Relaxed structures: Cs2PtBr6

The outermost plane of Br on both faces of a (110) film of Cs2PtBr6 was replaced by H, F or I. The film has 18 atoms in its cell. They relaxed, at the in-plane lattice that an earlier step gave it.

A (110) film of Cs2PtBr6, about 8 Å thick, relaxed in PBEsol:
18
Lattice="7.507 0 0 0 10.6166 0 0 0 20.2553" pbc="T T F"
Br 2.013 5.308 6.599
Br 5.494 5.308 6.599
Br 3.754 2.833 8.322
Pt 3.754 5.308 8.341
Br 3.754 7.784 8.322
Cs 0 2.825 8.351
Cs 0 7.792 8.351
Br 1.739 0 10.132
Br 5.768 0 10.132
Br 2.014 5.308 10.123
Br 5.493 5.308 10.123
Pt 0 0 11.914
Br 0 2.475 11.933
Cs 3.754 2.484 11.904
Br 0 8.141 11.933
Cs 3.754 8.133 11.904
Br 1.741 0 13.656
Br 5.766 0 13.656

A (110) film of Cs2PtBr6, about 8 Å thick, with H for the outermost Br, relaxed in PBEsol:
18
Lattice="7.507 0 0 0 10.6166 0 0 0 20.056" pbc="T T F"
H 2.722 5.308 6.872
H 4.785 5.308 6.872
Br 3.754 2.858 7.872
Br 3.754 7.759 7.872
Pt 3.754 5.308 8.022
Cs 0 2.646 8.597
Cs 0 7.971 8.597
Br 1.922 5.308 9.901
Br 5.585 5.308 9.901
Br 1.832 0 10.155
Br 5.675 0 10.155
Cs 3.754 2.662 11.459
Cs 3.754 7.954 11.459
Pt 0 0 12.034
Br 0 2.451 12.184
Br 0 8.166 12.184
H 1.032 0 13.184
H 6.475 0 13.184

A (110) film of Cs2PtBr6, about 8 Å thick, with F for the outermost Br, relaxed in PBEsol:
18
Lattice="7.507 0 0 0 10.6166 0 0 0 20.056" pbc="T T F"
F 2.271 5.308 7.252
F 5.236 5.308 7.252
Cs 0 3.191 8.09
Cs 0 7.426 8.09
Br 3.754 2.857 8.477
Br 3.754 7.759 8.477
Pt 3.754 5.308 8.603
Br 1.722 0 9.748
Br 5.785 0 9.748
Br 2.031 5.308 10.308
Br 5.476 5.308 10.308
Pt 0 0 11.453
Br 0 2.451 11.579
Br 0 8.165 11.579
Cs 3.754 2.118 11.966
Cs 3.754 8.499 11.966
F 1.482 0 12.804
F 6.025 0 12.804

A (110) film of Cs2PtBr6, about 8 Å thick, with I for the outermost Br, relaxed in PBEsol:
18
Lattice="7.507 0 0 0 10.6166 0 0 0 20.056" pbc="T T F"
I 1.923 5.308 6.231
I 5.584 5.308 6.231
Br 3.754 2.831 8.12
Pt 3.754 5.308 8.117
Br 3.754 7.786 8.12
Cs 0 2.733 8.341
Cs 0 7.884 8.341
Br 1.998 5.308 9.938
Br 5.509 5.308 9.938
Br 1.756 0 10.118
Br 5.751 0 10.118
Cs 3.754 2.575 11.715
Cs 3.754 8.041 11.715
Pt 0 0 11.939
Br 0 2.478 11.937
Br 0 8.139 11.937
I 1.831 0 13.825
I 5.676 0 13.825
